Computed properties of Ba2HfPbO6 (P4/mmm)

Ba2HfPbO6 was derived from Ba2HfTiO6 (P4mm; itself made from BaTiO3 by substitution) by replacing Ti by Zr, then replacing Zr by Pb.

Structure relaxed by PBEsol in the program VASP. Also run on that structure: the hybrid HSE06@PBE (GPAW). Relaxed separately: the machine-learned potential MACE-MPA-0.

Computing times, on virtual CPUs of a shared Intel Xeon (Granite Rapids) server
Method | k-points | One run
PBEsol (VASP) | 8×8×4 | not given
r2SCAN (our DFT code) | 8×8×4 | 52 s on 1 CPU
HSE06@PBE (GPAW) | 4×4×2 | not given
MACE-MPA-0 | n/a | under 1 s on 1 CPU
One run is the wall time to compute the 10-atom cell from scratch, at fixed geometry with those k-points, plus any analysis of its bands, orbitals and charges, which differs between methods.

A machine-learned potential finds that this structure, once disturbed, distorts and gains at least 12 meV per atom. Spin-orbit coupling is left out of the properties listed below, though the crystal holds Pb.

data_Ba2HfPbO6
_symmetry_space_group_name_H-M 'P4/mmm'
_symmetry_Int_Tables_number 123
_cell_length_a 4.22
_cell_length_b 4.22
_cell_length_c 8.42
_cell_angle_alpha 90
_cell_angle_beta 90
_cell_angle_gamma 90
loop_
_atom_site_label
_atom_site_fract_x
_atom_site_fract_y
_atom_site_fract_z
O1 0 0.5 0
O2 0 0 0.2424
O3 0 0.5 0.5
Pb1 0 0 0.5
Ba1 0.5 0.5 0.2471
Hf1 0 0 0

Property | PBEsol | HSE06@PBE | MACE-MPA-0
Band gap (eV) | 0.46 | 1.52 | n/a
Formation energy (eV/atom) | −2.627 | n/a | −2.672
Volume per atom (Å³) | 14.99 | n/a | 15.59
Bulk modulus (GPa) | n/a | n/a | 127

In PBEsol the gap is indirect; the valence edge is mainly O p; the conduction edge is mainly Pb s and O p. Local-orbital PBE in the program CP2K disagrees on the band gap, giving 0.00 eV.

At 0 K, r2SCAN in our DFT code finds no imaginary vibration at the zone centre, though MACE-MPA-0 finds it unstable, with imaginary vibration in a supercell of 40 atoms (down to 142i cm⁻¹).